Relaxed structures: YCu2Ga2

In YCu2Ga2, one Y atom in 5 was replaced by Sc or Sr. All runs used one cell of 25 atoms, in which the atoms and the lattice relaxed.

YCu2Ga2 (I4/mmm), relaxed in r2SCAN:
{"group": "I4/mmm", "cell": {"a": 4.137, "c": 9.87}, "sites": [["Cu", "4d", 0, 0.5, 0.25], ["Ga", "4e", 0, 0, 0.3752], ["Y", "2a", 0, 0, 0]]}

YCu2Ga2 (I4/mmm), relaxed in PBEsol:
{"group": "I4/mmm", "cell": {"a": 4.107, "c": 9.815}, "sites": [["Cu", "4d", 0, 0.5, 0.25], ["Ga", "4e", 0, 0, 0.3756], ["Y", "2a", 0, 0, 0]]}

YCu2Ga2 (I4/mmm), relaxed in r2SCAN+SOC:
{"group": "I4/mmm", "cell": {"a": 4.138, "c": 9.866}, "sites": [["Cu", "4d", 0, 0.5, 0.25], ["Ga", "4e", 0, 0, 0.3751], ["Y", "2a", 0, 0, 0]]}

YCu2Ga2 (I4/mmm), relaxed in HSE06:
{"group": "I4/mmm", "cell": {"a": 4.184, "c": 9.879}, "sites": [["Cu", "4d", 0, 0.5, 0.25], ["Ga", "4e", 0, 0, 0.3753], ["Y", "2a", 0, 0, 0]]}

YCu2Ga2 (I4/mmm), relaxed in HISS:
{"group": "I4/mmm", "cell": {"a": 4.178, "c": 9.824}, "sites": [["Cu", "4d", 0, 0.5, 0.25], ["Ga", "4e", 0, 0, 0.3752], ["Y", "2a", 0, 0, 0]]}

Sc substituting for Y in YCu2Ga2 (I4/mmm), 1 in 5, relaxed in r2SCAN:
{"group": "I4/m", "cell": {"a": 9.183, "c": 9.893}, "sites": [["Cu", "4d", 0, 0.5, 0.25], ["Cu", "16i", 0.1, 0.1997, 0.2502], ["Ga", "4e", 0, 0, 0.3761], ["Ga", "16i", 0.0994, 0.7023, 0.1238], ["Sc", "2a", 0, 0, 0], ["Y", "8h", 0.0993, 0.699, 0.5]]}

Sc substituting for Y in YCu2Ga2 (I4/mmm), 1 in 5, relaxed in PBEsol:
{"group": "I4/m", "cell": {"a": 9.101, "c": 9.875}, "sites": [["Cu", "4d", 0, 0.5, 0.25], ["Cu", "16i", 0.1002, 0.1998, 0.2504], ["Ga", "4e", 0, 0, 0.3768], ["Ga", "16i", 0.0992, 0.7022, 0.123], ["Sc", "2a", 0, 0, 0], ["Y", "8h", 0.0993, 0.6991, 0.5]]}

Sc substituting for Y in YCu2Ga2 (I4/mmm), 1 in 5, relaxed in r2SCAN+SOC:
{"group": "I4/m", "cell": {"a": 9.187, "c": 9.882}, "sites": [["Cu", "4d", 0, 0.5, 0.25], ["Cu", "16i", 0.1, 0.1996, 0.2501], ["Ga", "4e", 0, 0, 0.376], ["Ga", "16i", 0.0994, 0.7022, 0.1238], ["Sc", "2a", 0, 0, 0], ["Y", "8h", 0.0993, 0.699, 0.5]]}

Sc substituting for Y in YCu2Ga2 (I4/mmm), 1 in 5, relaxed in HSE06:
{"group": "I4/m", "cell": {"a": 9.291, "c": 9.892}, "sites": [["Cu", "4d", 0, 0.5, 0.25], ["Cu", "16i", 0.0999, 0.1995, 0.2499], ["Ga", "4e", 0, 0, 0.376], ["Ga", "16i", 0.0996, 0.702, 0.1238], ["Sc", "2a", 0, 0, 0], ["Y", "8h", 0.0993, 0.699, 0.5]]}

Sr substituting for Y in YCu2Ga2 (I4/mmm), 1 in 5, relaxed in r2SCAN:
{"group": "I4/m", "cell": {"a": 9.337, "c": 9.898}, "sites": [["Cu", "4d", 0, 0.5, 0.25], ["Cu", "16i", 0.1017, 0.2011, 0.2518], ["Ga", "4e", 0, 0, 0.374], ["Ga", "16i", 0.0987, 0.6973, 0.1266], ["Sr", "2a", 0, 0, 0], ["Y", "8h", 0.1006, 0.7017, 0.5]]}

Sr substituting for Y in YCu2Ga2 (I4/mmm), 1 in 5, relaxed in PBEsol:
{"group": "I4/m", "cell": {"a": 9.266, "c": 9.838}, "sites": [["Cu", "4d", 0, 0.5, 0.25], ["Cu", "16i", 0.1019, 0.2011, 0.2518], ["Ga", "4e", 0, 0, 0.3744], ["Ga", "16i", 0.0985, 0.6977, 0.126], ["Sr", "2a", 0, 0, 0], ["Y", "8h", 0.1004, 0.7015, 0.5]]}

Sr substituting for Y in YCu2Ga2 (I4/mmm), 1 in 5, relaxed in r2SCAN+SOC:
{"group": "I4/m", "cell": {"a": 9.338, "c": 9.893}, "sites": [["Cu", "4d", 0, 0.5, 0.25], ["Cu", "16i", 0.1018, 0.2011, 0.2518], ["Ga", "4e", 0, 0, 0.374], ["Ga", "16i", 0.0987, 0.6973, 0.1266], ["Sr", "2a", 0, 0, 0], ["Y", "8h", 0.1006, 0.7017, 0.5]]}

Sr substituting for Y in YCu2Ga2 (I4/mmm), 1 in 5, relaxed in HSE06:
{"group": "I4/m", "cell": {"a": 9.465, "c": 9.873}, "sites": [["Cu", "4d", 0, 0.5, 0.25], ["Cu", "16i", 0.1021, 0.2009, 0.252], ["Ga", "4e", 0, 0, 0.3741], ["Ga", "16i", 0.0982, 0.6968, 0.1266], ["Sr", "2a", 0, 0, 0], ["Y", "8h", 0.1007, 0.7021, 0.5]]}

Sr substituting for Y in YCu2Ga2 (I4/mmm), 1 in 5, relaxed in HISS:
{"group": "I4/m", "cell": {"a": 9.458, "c": 9.806}, "sites": [["Cu", "4d", 0, 0.5, 0.25], ["Cu", "16i", 0.1023, 0.201, 0.252], ["Ga", "4e", 0, 0, 0.3741], ["Ga", "16i", 0.098, 0.6968, 0.1266], ["Sr", "2a", 0, 0, 0], ["Y", "8h", 0.1008, 0.7022, 0.5]]}
